Relaxed structures: InGa2P3

In InGa2P3, every P atom was replaced by N, As or Sb. Each began in the structure of InGa2P3, and the atoms and the lattice relaxed within its symmetry.

InGa2P3 (Imm2), relaxed in PBE (VASP):
{"group": "Imm2", "cell": {"a": 3.991, "b": 11.987, "c": 5.666}, "sites": [["Ga", "4d", 0, 0.3309, 0.0006], ["In", "2a", 0, 0, 0.0005], ["P", "2b", 0, 0.5, 0.2221], ["P", "4d", 0, 0.1751, 0.2631]]}

InGa2As3 (Imm2), held on the lattice of InGa2P3, relaxed in PBE (VASP):
{"group": "Imm2", "cell": {"a": 3.991, "b": 11.987, "c": 5.666}, "sites": [["As", "2b", 0, 0.5, 0.2225], ["As", "4d", 0, 0.1753, 0.2631], ["Ga", "4d", 0, 0.3311, 0.9994], ["In", "2a", 0, 0, 0.0026]]}
